Relaxed structures from a DFT study of interstitial Ti in ZrO2 (Pca21)

They can include metastable forms and reference structures, such as a clean host or a free molecule. Learned potentials proposed many of the starting structures, and made any amorphous part.

A periodic cell (O128TiZr64, charge +4), relaxed in r2SCAN:
193
Lattice="0 10.1442 10.1948 0 10.1442 -10.1948 -10.5722 10.1442 0" pbc="T T T"
O -1.01 10.3 -8.88
O -3.862 14.987 -8.904
O -6.527 15.419 -8.926
O -7.202 18.081 -8.397
O -1.886 12.79 -8.27
Zr -8.097 16.392 -7.697
Zr -3.319 11.342 -7.57
Zr -5.522 14.107 -7.64
Zr -0.119 8.669 -7.505
Ti -0.579 11.511 -7.476
O -9.824 20.554 -6.576
O -1.741 10.319 -6.477
O -4.096 15.035 -6.361
O -6.755 15.437 -6.354
O -6.841 20.377 -6.31
O -0.679 12.863 -6.066
O -8.864 17.694 -6.083
O -6.048 13.037 -5.855
O -0.813 7.939 -5.766
O -3.504 12.392 -5.803
O -3.381 17.403 -5.837
O -6.034 18.038 -5.808
O -8.642 22.501 -5.709
Zr -2.595 8.935 -5.072
Zr -7.792 14.014 -5.111
Zr -2.522 14.044 -5.114
Zr -10.448 16.353 -5.074
Zr -5.131 16.376 -5.083
Zr -5.268 11.382 -4.985
Zr -7.729 18.998 -4.981
Zr -10.434 21.678 -4.672
O -9.125 20.176 -3.893
O -1.214 5.241 -3.806
O -3.881 9.977 -3.794
O -1.217 10.233 -3.849
O -6.53 10.28 -3.778
O -9.16 15.018 -3.82
O -3.837 14.975 -3.814
O -6.51 15.372 -3.806
O -1.254 15.366 -3.828
O -3.85 20.065 -3.805
O -6.461 20.421 -3.773
O -9.16 25.143 -3.813
O -1.682 12.82 -3.553
O -9.786 17.44 -3.368
O -1.939 7.915 -3.283
O -7.167 12.953 -3.342
O -4.566 17.354 -3.267
O -7.179 18.036 -3.266
O -1.928 18.065 -3.305
O -7.164 23.134 -3.301
O -4.524 12.355 -3.239
O -9.741 22.527 -3.032
Zr -0.161 8.908 -2.56
Zr -8.076 11.29 -2.579
Zr -0.17 3.848 -2.541
Zr -2.804 6.231 -2.547
Zr -5.451 8.915 -2.526
Zr -2.801 11.299 -2.544
Zr -5.448 14.028 -2.522
Zr -0.174 14.107 -2.501
Zr -8.091 16.339 -2.531
Zr -2.805 16.397 -2.548
Zr -5.389 19.058 -2.524
Zr -7.981 21.456 -2.505
O -1.43 5.221 -1.269
O -4.048 9.942 -1.27
O -1.407 10.315 -1.3
O -9.355 15.015 -1.273
O -4.065 15.032 -1.267
O -6.714 15.378 -1.265
O -1.428 15.376 -1.279
O -9.329 20.067 -1.319
O -4.033 20.066 -1.263
O -6.674 20.42 -1.26
O -9.332 25.139 -1.267
O -6.702 10.324 -1.241
O -0.722 7.929 -0.772
O -8.632 12.332 -0.779
O -3.338 12.333 -0.77
O -0.729 13.011 -0.754
O -8.664 17.393 -0.752
O -0.728 18.064 -0.763
O -6.023 23.116 -0.778
O -0.719 2.852 -0.701
O -3.356 7.238 -0.727
O -5.98 7.932 -0.731
O -6 13.014 -0.725
O -3.348 17.416 -0.725
O -6.006 18.069 -0.715
O -3.364 22.438 -0.709
O -8.625 27.525 -0.743
O -8.584 22.4 -0.638
Zr -10.324 11.272 -0.163
Zr -5.167 21.425 -0.064
Zr -2.511 3.851 -0.036
Zr -5.115 6.236 -0.02
Zr -7.755 8.939 0.011
Zr -2.493 8.959 -0.012
Zr -5.117 11.304 -0.002
Zr -7.754 14.015 -0.008
Zr -2.488 14.004 0.028
Zr -10.42 16.409 -0.035
Zr -5.129 16.386 0.003
Zr -7.793 19.09 -0.016
Zr -2.452 19.061 0.014
Zr -10.408 21.449 -0.03
Zr -7.769 24.141 0.009
Zr -10.405 26.511 -0.046
O -1.279 5.238 1.247
O -9.011 10.07 1.245
O -3.855 9.935 1.284
O -6.439 10.335 1.333
O -1.229 10.319 1.255
O -9.147 15.045 1.265
O -3.869 15.02 1.278
O -6.511 15.392 1.275
O -1.217 15.398 1.276
O -9.178 20.063 1.257
O -3.922 20.051 1.288
O -6.537 20.473 1.282
O -9.161 25.151 1.273
O -4.717 22.559 1.715
O -9.816 27.53 1.68
O -4.591 7.235 1.818
O -1.947 7.934 1.799
O -4.56 12.346 1.786
O -9.844 12.445 1.769
O -7.24 13.024 1.81
O -1.941 13.026 1.838
O -9.906 17.355 1.825
O -4.586 17.394 1.815
O -7.265 18.082 1.803
O -1.892 18.084 1.833
O -9.901 22.459 1.81
O -7.268 23.204 1.856
Zr -0.119 4.149 2.505
Zr -2.851 6.28 2.536
Zr -0.178 8.949 2.528
Zr -2.819 11.316 2.543
Zr -5.443 14.02 2.535
Zr -0.161 14.017 2.546
Zr -2.832 16.366 2.542
Zr -8.129 21.464 2.53
Zr -5.458 8.93 2.558
Zr -8.003 11.343 2.602
Zr -8.078 16.402 2.558
Zr -5.54 19.04 2.551
O -1.432 5.209 3.816
O -4.127 9.962 3.839
O -1.456 10.313 3.818
O -4.075 15.016 3.824
O -9.371 15.052 3.839
O -6.716 15.377 3.823
O -1.443 15.415 3.836
O -9.409 20.102 3.81
O -9.359 25.25 3.831
O -4.296 20.141 3.891
O -6.82 20.467 3.854
O -6.017 12.958 4.306
O -3.415 17.431 4.32
O -6.061 18.048 4.343
O -0.739 7.931 4.361
O -3.363 12.318 4.379
O -0.716 13.039 4.385
O -8.673 17.402 4.358
O -8.69 22.498 4.354
Zr -2.5 8.956 5.081
Zr -5.132 11.323 5.127
Zr -7.745 14.028 5.112
Zr -2.493 14.008 5.094
Zr -10.419 16.434 5.128
Zr -5.141 16.382 5.088
Zr -7.808 19.086 5.093
Zr -10.434 21.461 5.083
O -1.232 10.315 6.377
O -3.861 15.019 6.375
O -6.493 15.384 6.38
O -9.168 20.085 6.352
O -4.552 12.308 6.922
O -1.934 13.011 6.935
O -9.862 17.373 6.924
O -4.56 17.407 6.889
O -7.217 18.066 6.914
O -9.86 22.444 6.942
Zr -0.176 8.928 7.613
Zr -2.795 11.302 7.641
Zr -5.434 14.018 7.641
Zr -8.061 16.38 7.651
O -1.395 10.31 8.947
O -4.046 14.984 8.935
O -6.685 15.372 8.925
O -9.32 20.036 8.873

A periodic cell (O128TiZr64, charge +2, atomic moments summing to 1.7 μB), relaxed in r2SCAN:
193
Lattice="0 10.1442 10.1948 0 10.1442 -10.1948 -10.5722 10.1442 0" pbc="T T T"
O -1.145 10.293 -8.883
O -3.851 15.035 -8.916
O -6.488 15.416 -8.917
O -1.927 13.012 -8.396
O -7.171 18.076 -8.358
Zr -5.437 14.035 -7.651
Zr -0.188 8.916 -7.585
Zr -2.798 11.344 -7.624
Zr -8.073 16.382 -7.641
O -4.06 15.035 -6.366
O -6.707 15.405 -6.366
O -9.391 20.132 -6.366
O -1.456 10.321 -6.335
O -8.659 17.425 -5.853
O -0.729 7.934 -5.833
O -3.364 12.336 -5.813
O -5.99 13.031 -5.824
O -0.737 13.027 -5.833
O -3.355 17.423 -5.835
O -5.992 18.075 -5.811
O -8.709 22.526 -5.685
Zr -2.511 8.95 -5.084
Zr -5.127 11.334 -5.1
Zr -7.757 14.028 -5.103
Zr -2.484 14.043 -5.102
Zr -10.408 16.379 -5.097
Zr -5.116 16.389 -5.091
Zr -7.762 19.076 -5.071
Zr -10.475 21.492 -5.053
O -1.202 5.257 -3.811
O -3.875 9.958 -3.82
O -6.519 10.334 -3.806
O -1.234 10.317 -3.805
O -9.142 15.035 -3.825
O -3.867 15.016 -3.809
O -6.498 15.393 -3.822
O -1.227 15.403 -3.816
O -9.148 20.107 -3.826
O -3.853 20.107 -3.807
O -6.492 20.484 -3.809
O -9.152 25.168 -3.819
O -1.918 7.954 -3.27
O -4.571 12.326 -3.257
O -7.204 13.023 -3.283
O -1.914 13.011 -3.302
O -9.841 17.429 -3.304
O -4.568 17.409 -3.267
O -7.199 18.113 -3.272
O -1.93 18.101 -3.266
O -7.203 23.182 -3.286
O -9.888 22.455 -3.214
Zr -8.132 11.315 -2.673
Zr -5.447 8.952 -2.552
Zr -0.136 8.977 -2.554
Zr -2.775 11.319 -2.581
Zr -8.094 16.435 -2.587
Zr -2.804 16.4 -2.562
Zr -8.077 21.48 -2.556
Zr -0.152 3.887 -2.55
Zr -2.788 6.264 -2.547
Zr -5.438 14.018 -2.549
Zr -0.156 14.031 -2.542
Zr -5.421 19.127 -2.542
O -1.409 5.271 -1.271
O -4.007 9.918 -1.276
O -1.393 10.352 -1.266
O -4.063 15.024 -1.26
O -9.351 15.097 -1.288
O -1.413 15.424 -1.271
O -6.657 15.479 -1.308
O -9.327 20.103 -1.274
O -4.052 20.11 -1.261
O -6.692 20.494 -1.27
O -9.342 25.174 -1.275
O -6.771 10.374 -1.224
O -3.282 12.389 -0.791
O -8.722 12.507 -0.837
O -8.653 27.536 -0.785
O -0.713 2.897 -0.734
O -3.325 7.255 -0.719
O -5.978 7.952 -0.741
O -0.671 7.972 -0.737
O -6.078 12.981 -0.669
O -0.678 13.062 -0.703
O -8.605 17.409 -0.722
O -3.325 17.411 -0.726
O -5.963 18.131 -0.709
O -0.698 18.111 -0.725
O -8.608 22.484 -0.723
O -3.35 22.497 -0.737
O -5.978 23.188 -0.72
Zr -7.77 14.304 -0.054
Zr -2.478 3.9 -0.008
Zr -5.095 6.244 -0.006
Zr -7.741 8.797 0.05
Zr -2.423 8.945 -0.001
Zr -10.467 11.348 0.023
Zr -4.84 11.315 0.032
Zr -2.446 14.075 0.001
Zr -10.418 16.432 0.009
Zr -5.077 16.444 -0.009
Zr -7.748 19.122 -0.005
Zr -2.465 19.107 0.009
Zr -10.381 21.487 -0.008
Zr -5.107 21.485 0.001
Zr -7.755 24.185 -0.005
Zr -10.41 26.544 -0.024
Ti -7.431 11.593 0.261
O -8.866 10.218 1.182
O -1.21 5.261 1.278
O -3.712 9.982 1.313
O -6.291 10.274 1.282
O -1.147 10.339 1.294
O -3.845 15.046 1.283
O -9.137 15.072 1.283
O -6.497 15.428 1.265
O -1.195 15.433 1.287
O -9.109 20.12 1.274
O -3.818 20.121 1.289
O -6.475 20.487 1.282
O -9.14 25.211 1.276
O -7.243 12.98 1.714
O -9.777 27.669 1.73
O -4.539 7.278 1.799
O -1.887 7.937 1.81
O -4.492 12.376 1.818
O -1.901 13.044 1.807
O -9.839 17.425 1.823
O -4.555 17.42 1.823
O -7.206 18.116 1.836
O -1.921 18.087 1.838
O -9.833 22.497 1.825
O -4.568 22.483 1.834
O -7.209 23.19 1.826
O -9.874 12.365 1.866
Zr -2.787 6.261 2.544
Zr -0.132 8.969 2.547
Zr -5.429 14.044 2.523
Zr -0.146 14.033 2.538
Zr -5.43 19.119 2.542
Zr -8.068 21.483 2.542
Zr -0.163 3.901 2.553
Zr -5.378 8.936 2.589
Zr -2.726 11.36 2.593
Zr -8.084 16.442 2.571
Zr -2.796 16.396 2.555
Zr -8.109 11.387 2.828
O -1.425 5.268 3.832
O -4.053 9.979 3.846
O -1.407 10.32 3.848
O -9.345 15.033 3.832
O -4.077 15.01 3.824
O -6.687 15.399 3.811
O -1.419 15.4 3.837
O -9.333 20.102 3.816
O -4.076 20.101 3.838
O -6.697 20.481 3.832
O -9.347 25.179 3.823
O -6.706 10.282 3.866
O -6.075 12.949 4.255
O -0.724 13.009 4.34
O -0.701 7.955 4.378
O -3.356 12.35 4.394
O -8.632 17.4 4.386
O -3.352 17.393 4.375
O -5.992 18.094 4.363
O -8.63 22.471 4.384
Zr -2.469 8.952 5.115
Zr -5.112 11.332 5.107
Zr -2.474 14.039 5.107
Zr -7.747 14.089 5.112
Zr -10.424 16.403 5.102
Zr -5.114 16.405 5.088
Zr -7.75 19.098 5.077
Zr -10.416 21.465 5.069
O -9.16 20.079 6.343
O -1.209 10.341 6.395
O -3.853 15.048 6.376
O -6.496 15.406 6.363
O -4.566 12.351 6.906
O -1.918 13.037 6.924
O -9.863 17.406 6.921
O -4.567 17.43 6.914
O -7.208 18.1 6.915
O -9.86 22.488 6.87
Zr -2.795 11.335 7.647
Zr -8.088 16.393 7.618
Zr -0.152 8.966 7.657
Zr -5.436 14.037 7.654
O -4.053 15.035 8.922
O -6.701 15.416 8.916
O -9.381 20.179 8.91
O -1.438 10.349 8.956

A periodic cell (O128TiZr64), relaxed in r2SCAN:
193
Lattice="0 10.1442 10.1948 0 10.1442 -10.1948 -10.5722 10.1442 0" pbc="T T T"
O -1.222 10.317 -8.903
O -3.87 15.027 -8.907
O -6.51 15.396 -8.93
O -1.923 13.007 -8.402
O -7.172 18.04 -8.335
Zr -0.152 8.968 -7.654
Zr -2.808 11.33 -7.652
Zr -5.452 14.027 -7.66
Zr -8.101 16.369 -7.644
O -1.435 10.33 -6.364
O -4.071 15.026 -6.369
O -6.716 15.394 -6.378
O -9.376 20.108 -6.333
O -6.687 20.413 -6.307
O -0.71 7.946 -5.853
O -5.998 13.016 -5.863
O -3.359 12.335 -5.836
O -0.731 13.023 -5.843
O -8.64 17.399 -5.832
O -3.345 17.409 -5.82
O -5.987 18.074 -5.795
O -8.7 22.52 -5.754
Zr -2.487 8.953 -5.112
Zr -5.132 11.328 -5.115
Zr -7.775 14.029 -5.124
Zr -2.49 14.032 -5.109
Zr -10.424 16.394 -5.098
Zr -5.118 16.383 -5.095
Zr -7.769 19.065 -5.058
Zr -10.448 21.488 -5.074
O -1.188 5.236 -3.809
O -3.863 9.954 -3.833
O -6.499 10.319 -3.834
O -1.229 10.321 -3.82
O -9.124 15.044 -3.824
O -3.859 15.025 -3.816
O -6.498 15.409 -3.828
O -1.226 15.403 -3.821
O -9.143 20.115 -3.812
O -3.848 20.108 -3.81
O -6.492 20.482 -3.797
O -9.158 25.172 -3.823
O -7.184 13.025 -3.375
O -1.917 7.942 -3.295
O -4.572 12.336 -3.302
O -1.925 13.014 -3.301
O -9.846 17.446 -3.313
O -4.564 17.415 -3.271
O -7.21 18.116 -3.254
O -1.909 18.105 -3.259
O -7.216 23.172 -3.295
O -9.881 22.471 -3.243
Zr -2.794 6.258 -2.56
Zr -5.453 8.953 -2.557
Zr -0.154 8.98 -2.56
Zr -2.81 11.325 -2.575
Zr -8.114 11.369 -2.641
Zr -5.468 14.014 -2.56
Zr -0.173 14.032 -2.553
Zr -8.105 16.426 -2.567
Zr -2.807 16.405 -2.563
Zr -8.085 21.479 -2.553
Zr -0.122 3.852 -2.522
Zr -5.431 19.117 -2.542
O -1.446 5.286 -1.266
O -4.027 9.917 -1.286
O -1.421 10.355 -1.278
O -4.089 15.024 -1.27
O -9.408 15.173 -1.294
O -6.691 15.441 -1.302
O -1.434 15.415 -1.274
O -9.351 20.112 -1.277
O -4.064 20.103 -1.267
O -6.708 20.487 -1.268
O -9.366 25.161 -1.278
O -6.695 10.295 -1.246
O -8.908 12.67 -1.044
O -0.823 2.907 -0.767
O -5.979 7.894 -0.758
O -3.378 12.377 -0.791
O -6.177 12.919 -0.803
O -8.687 27.538 -0.802
O -3.337 7.25 -0.723
O -0.703 7.987 -0.742
O -0.721 13.039 -0.727
O -8.633 17.441 -0.722
O -3.338 17.402 -0.726
O -5.978 18.12 -0.713
O -0.689 18.123 -0.712
O -8.639 22.48 -0.731
O -3.382 22.488 -0.747
O -6.004 23.17 -0.742
Zr -2.509 3.907 -0.018
Zr -5.113 6.231 -0.003
Zr -2.472 8.959 -0.013
Zr -5.044 11.289 0.002
Zr -10.486 11.394 0.024
Zr -2.493 14.041 -0.017
Zr -7.813 14.188 -0.045
Zr -10.447 16.446 0.008
Zr -5.113 16.419 -0.011
Zr -7.766 19.12 -0.006
Zr -2.478 19.103 0
Zr -10.413 21.48 -0.018
Zr -5.124 21.476 -0.01
Zr -7.773 24.177 -0.018
Zr -10.421 26.538 -0.021
Zr -7.723 8.814 0.057
Ti -7.758 11.472 0.118
O -1.234 5.261 1.278
O -3.817 9.946 1.299
O -9.041 10.054 1.284
O -6.455 10.286 1.31
O -1.208 10.338 1.274
O -3.87 15.032 1.27
O -9.173 15.067 1.284
O -6.515 15.426 1.269
O -1.223 15.414 1.277
O -9.147 20.11 1.267
O -3.856 20.103 1.274
O -6.497 20.483 1.278
O -9.159 25.182 1.266
O -7.237 12.946 1.661
O -4.56 7.26 1.819
O -1.914 7.94 1.803
O -4.552 12.349 1.799
O -9.832 12.392 1.783
O -1.94 13.025 1.79
O -9.861 17.429 1.83
O -4.569 17.413 1.816
O -7.224 18.112 1.828
O -1.921 18.09 1.824
O -9.864 22.485 1.802
O -4.574 22.481 1.811
O -7.221 23.171 1.8
O -9.815 27.604 1.768
Zr -0.167 3.898 2.538
Zr -2.802 6.258 2.545
Zr -0.164 8.972 2.537
Zr -5.467 14.024 2.512
Zr -0.175 14.024 2.527
Zr -2.808 16.396 2.54
Zr -5.448 19.11 2.535
Zr -8.086 21.475 2.528
Zr -5.417 8.938 2.578
Zr -2.792 11.337 2.553
Zr -8.099 16.426 2.554
Zr -8.065 11.31 2.736
O -1.433 5.262 3.829
O -4.062 9.962 3.843
O -1.434 10.318 3.824
O -9.363 15.036 3.828
O -4.093 15.013 3.812
O -6.718 15.387 3.808
O -1.439 15.399 3.83
O -9.348 20.091 3.813
O -4.074 20.097 3.82
O -6.713 20.472 3.819
O -9.378 25.174 3.819
O -6.064 12.957 4.274
O -0.746 12.998 4.307
O -8.645 22.484 4.318
O -0.709 7.954 4.363
O -3.371 12.343 4.368
O -8.637 17.398 4.381
O -3.352 17.397 4.364
O -5.999 18.086 4.352
Zr -10.419 21.465 5.048
Zr -2.469 8.954 5.11
Zr -5.116 11.325 5.104
Zr -2.478 14.028 5.096
Zr -7.771 14.063 5.097
Zr -10.425 16.407 5.094
Zr -5.12 16.399 5.081
Zr -7.763 19.102 5.085
O -1.2 10.329 6.377
O -3.851 15.036 6.369
O -6.497 15.395 6.356
O -9.16 20.078 6.372
O -9.864 22.513 6.762
O -4.573 12.349 6.898
O -1.922 13.018 6.899
O -9.874 17.414 6.911
O -4.57 17.414 6.905
O -7.212 18.079 6.893
Zr -2.794 11.337 7.644
Zr -5.452 14.032 7.637
Zr -8.101 16.398 7.622
Zr -0.131 8.985 7.668
O -1.434 10.322 8.918
O -4.077 15.027 8.916
O -6.723 15.395 8.906
O -9.283 20.258 8.974

A periodic cell (O128TiZr64, charge +1, atomic moments summing to 0.9 μB), relaxed in r2SCAN:
193
Lattice="0 10.1442 10.1948 0 10.1442 -10.1948 -10.5722 10.1442 0" pbc="T T T"
O -1.185 10.312 -8.896
O -3.856 15.035 -8.912
O -6.492 15.412 -8.921
O -1.931 13.02 -8.391
O -7.169 18.069 -8.346
Zr -5.439 14.036 -7.653
Zr -0.164 8.951 -7.621
Zr -2.8 11.342 -7.637
Zr -8.078 16.387 -7.642
O -4.059 15.033 -6.366
O -6.704 15.404 -6.369
O -1.439 10.331 -6.349
O -9.384 20.117 -6.34
O -0.713 7.945 -5.842
O -3.357 12.337 -5.82
O -5.989 13.028 -5.836
O -0.728 13.029 -5.83
O -8.639 17.412 -5.833
O -3.345 17.416 -5.824
O -5.982 18.081 -5.799
O -8.699 22.525 -5.709
Zr -2.492 8.954 -5.098
Zr -5.122 11.335 -5.106
Zr -7.759 14.032 -5.111
Zr -2.481 14.04 -5.104
Zr -10.406 16.393 -5.099
Zr -5.113 16.389 -5.091
Zr -7.759 19.074 -5.059
Zr -10.458 21.494 -5.055
O -1.19 5.252 -3.812
O -3.866 9.96 -3.828
O -6.516 10.33 -3.823
O -1.226 10.319 -3.81
O -9.13 15.037 -3.821
O -3.861 15.019 -3.809
O -6.494 15.395 -3.823
O -1.223 15.406 -3.816
O -9.14 20.113 -3.811
O -3.848 20.108 -3.807
O -6.488 20.485 -3.8
O -9.149 25.177 -3.813
O -1.911 7.95 -3.281
O -4.568 12.33 -3.271
O -7.195 13.021 -3.312
O -1.913 13.016 -3.297
O -9.838 17.433 -3.302
O -4.564 17.41 -3.265
O -7.2 18.112 -3.258
O -1.922 18.104 -3.26
O -7.207 23.184 -3.28
O -9.881 22.465 -3.221
Zr -8.135 11.327 -2.693
Zr -2.785 6.264 -2.551
Zr -5.444 8.958 -2.557
Zr -0.136 8.976 -2.552
Zr -2.782 11.323 -2.578
Zr -8.09 16.424 -2.568
Zr -2.801 16.401 -2.559
Zr -0.136 3.885 -2.543
Zr -5.446 14.019 -2.547
Zr -0.156 14.039 -2.542
Zr -5.423 19.12 -2.538
Zr -8.075 21.483 -2.549
O -1.418 5.274 -1.272
O -4.007 9.917 -1.283
O -1.396 10.353 -1.27
O -4.064 15.02 -1.261
O -9.366 15.117 -1.288
O -1.413 15.426 -1.27
O -6.658 15.46 -1.303
O -9.332 20.109 -1.27
O -4.054 20.11 -1.263
O -6.695 20.492 -1.266
O -9.344 25.177 -1.271
O -6.733 10.379 -1.248
O -8.796 12.543 -0.941
O -3.305 12.38 -0.784
O -8.661 27.557 -0.784
O -0.746 2.9 -0.742
O -3.321 7.253 -0.717
O -5.961 7.944 -0.749
O -0.677 7.974 -0.736
O -6.095 12.957 -0.697
O -0.686 13.058 -0.709
O -8.612 17.422 -0.722
O -3.329 17.407 -0.724
O -5.964 18.128 -0.704
O -0.694 18.122 -0.714
O -8.614 22.486 -0.72
O -3.356 22.495 -0.736
O -5.984 23.185 -0.726
Zr -2.486 3.906 -0.01
Zr -5.1 6.248 -0.004
Zr -7.714 8.853 0.048
Zr -2.434 8.951 -0.004
Zr -4.914 11.309 0.016
Zr -10.479 11.359 0.014
Zr -2.456 14.065 -0.004
Zr -7.767 14.222 -0.033
Zr -10.416 16.428 0.007
Zr -5.091 16.43 -0.007
Zr -7.751 19.121 -0.003
Zr -2.474 19.106 0.005
Zr -10.388 21.488 -0.009
Zr -5.112 21.485 -0.003
Zr -7.757 24.187 -0.007
Zr -10.402 26.553 -0.018
Ti -7.553 11.578 0.213
O -8.968 10.132 1.233
O -1.217 5.264 1.277
O -3.752 9.966 1.306
O -6.361 10.285 1.29
O -1.169 10.341 1.287
O -3.849 15.043 1.28
O -9.152 15.06 1.291
O -6.495 15.43 1.278
O -1.202 15.429 1.283
O -9.121 20.118 1.271
O -3.837 20.116 1.282
O -6.483 20.489 1.28
O -9.14 25.201 1.274
O -7.241 12.968 1.736
O -4.544 7.273 1.812
O -1.895 7.942 1.812
O -9.872 12.371 1.827
O -4.513 12.364 1.815
O -1.912 13.04 1.805
O -9.841 17.426 1.823
O -4.554 17.421 1.821
O -7.21 18.116 1.837
O -1.92 18.098 1.835
O -9.842 22.493 1.823
O -4.57 22.484 1.827
O -7.211 23.187 1.821
O -9.801 27.63 1.771
Zr -0.159 3.902 2.546
Zr -2.789 6.261 2.545
Zr -0.14 8.967 2.541
Zr -5.438 14.036 2.529
Zr -0.151 14.037 2.534
Zr -2.795 16.402 2.549
Zr -5.433 19.118 2.536
Zr -8.071 21.482 2.537
Zr -5.393 8.944 2.583
Zr -2.75 11.351 2.576
Zr -8.086 16.427 2.559
Zr -8.101 11.35 2.79
O -1.423 5.269 3.832
O -4.051 9.975 3.846
O -1.413 10.32 3.837
O -9.347 15.034 3.836
O -4.074 15.015 3.822
O -6.695 15.399 3.817
O -1.42 15.405 3.834
O -9.335 20.099 3.809
O -4.068 20.102 3.829
O -6.697 20.478 3.824
O -9.352 25.176 3.825
O -6.694 10.284 3.877
O -6.047 12.972 4.295
O -0.725 13.011 4.329
O -0.698 7.958 4.375
O -3.351 12.346 4.388
O -8.63 17.398 4.38
O -3.345 17.397 4.374
O -5.986 18.094 4.361
O -8.628 22.471 4.367
Zr -2.466 8.954 5.113
Zr -5.11 11.331 5.11
Zr -2.47 14.038 5.103
Zr -7.752 14.082 5.112
Zr -10.418 16.405 5.099
Zr -5.11 16.404 5.089
Zr -7.749 19.095 5.069
Zr -10.419 21.465 5.053
O -9.161 20.076 6.339
O -1.204 10.339 6.387
O -3.847 15.046 6.376
O -6.491 15.407 6.367
O -9.863 22.498 6.821
O -4.565 12.351 6.911
O -1.917 13.034 6.918
O -9.866 17.413 6.918
O -4.564 17.427 6.914
O -7.208 18.097 6.904
Zr -2.793 11.34 7.644
Zr -8.091 16.406 7.631
Zr -0.145 8.972 7.66
Zr -5.439 14.04 7.65
O -1.435 10.343 8.941
O -4.059 15.036 8.922
O -6.704 15.415 8.918
O -9.351 20.202 8.919
